Relaxed structures: VS2

Shear strain was applied to VS2 between [001] and [110]. The strain is the decrease of the right angle between them, in hundredths of a radian. Only the atoms relaxed in the strained cells.

VS2 (P42/mnm), relaxed in r2SCAN (VASP):
{"group": "P4_2/mnm", "cell": {"a": 5.702, "c": 3.201}, "sites": [["S", "4f", 0.2033, 0.7967, 0.5], ["V", "2a", 0, 0, 0]]}

VS2 (P42/mnm), relaxed in OFR2 (VASP):
{"group": "P4_2/mnm", "cell": {"a": 5.677, "c": 3.171}, "sites": [["S", "4f", 0.2047, 0.7953, 0.5], ["V", "2a", 0, 0, 0]]}

VS2 (P42/mnm), +1.12% shear strain between [001] and [110], relaxed in r2SCAN (VASP):
{"group": "C2/m", "cell": {"a": 8.064, "b": 8.064, "c": 3.202, "beta": 90.64}, "sites": [["S", "4h", 0, 0.2033, 0.5], ["S", "4i", 0.2033, 0.5, 0.0035], ["V", "2a", 0, 0, 0], ["V", "2d", 0, 0.5, 0.5]]}

VS2 (P42/mnm), +1.12% shear strain between [001] and [110], relaxed in PBEsol (GPAW):
{"group": "C2/m", "cell": {"a": 8.023, "b": 8.022, "c": 3.133, "beta": 90.64}, "sites": [["S", "4h", 0, 0.2064, 0.5], ["S", "4i", 0.2064, 0.5, 0.0039], ["V", "2a", 0, 0, 0], ["V", "2d", 0, 0.5, 0.5]]}

VS2 (P42/mnm), +1.12% shear strain between [001] and [110], relaxed in OFR2 (VASP):
{"group": "C2/m", "cell": {"a": 8.028, "b": 8.027, "c": 3.172, "beta": 90.64}, "sites": [["S", "4h", 0, 0.2047, 0.5], ["S", "4i", 0.2047, 0.5, 0.0036], ["V", "2a", 0, 0, 0], ["V", "2d", 0, 0.5, 0.5]]}

VS2 (P42/mnm), +2.25% shear strain between [001] and [110], relaxed in r2SCAN (VASP):
{"group": "C2/m", "cell": {"a": 8.065, "b": 8.064, "c": 3.202, "beta": 91.29}, "sites": [["S", "4h", 0, 0.2033, 0.5], ["S", "4i", 0.2033, 0.5, 0.0069], ["V", "2a", 0, 0, 0], ["V", "2d", 0, 0.5, 0.5]]}

VS2 (P42/mnm), +2.25% shear strain between [001] and [110], relaxed in PBEsol (GPAW):
{"group": "C2/m", "cell": {"a": 8.023, "b": 8.022, "c": 3.133, "beta": 91.29}, "sites": [["S", "4h", 0, 0.2064, 0.5], ["S", "4i", 0.2064, 0.5, 0.0078], ["V", "2a", 0, 0, 0], ["V", "2d", 0, 0.5, 0.5]]}

VS2 (P42/mnm), +2.25% shear strain between [001] and [110], relaxed in OFR2 (VASP):
{"group": "C2/m", "cell": {"a": 8.028, "b": 8.027, "c": 3.172, "beta": 91.29}, "sites": [["S", "4h", 0, 0.2047, 0.5], ["S", "4i", 0.2047, 0.5, 0.0073], ["V", "2a", 0, 0, 0], ["V", "2d", 0, 0.5, 0.5]]}

VS2 (P42/mnm), +3.38% shear strain between [001] and [110], relaxed in r2SCAN (VASP):
{"group": "C2/m", "cell": {"a": 8.066, "b": 8.064, "c": 3.202, "beta": 91.94}, "sites": [["S", "4h", 0, 0.2033, 0.5], ["S", "4i", 0.2033, 0.5, 0.0105], ["V", "2a", 0, 0, 0], ["V", "2d", 0, 0.5, 0.5]]}

VS2 (P42/mnm), +3.38% shear strain between [001] and [110], relaxed in PBEsol (GPAW):
{"group": "C2/m", "cell": {"a": 8.024, "b": 8.022, "c": 3.134, "beta": 91.94}, "sites": [["S", "4h", 0, 0.2064, 0.5], ["S", "4i", 0.2064, 0.5, 0.0118], ["V", "2a", 0, 0, 0], ["V", "2d", 0, 0.5, 0.5]]}

VS2 (P42/mnm), +3.38% shear strain between [001] and [110], relaxed in OFR2 (VASP):
{"group": "C2/m", "cell": {"a": 8.029, "b": 8.027, "c": 3.172, "beta": 91.94}, "sites": [["S", "4h", 0, 0.2047, 0.5], ["S", "4i", 0.2047, 0.5, 0.0109], ["V", "2a", 0, 0, 0], ["V", "2d", 0, 0.5, 0.5]]}
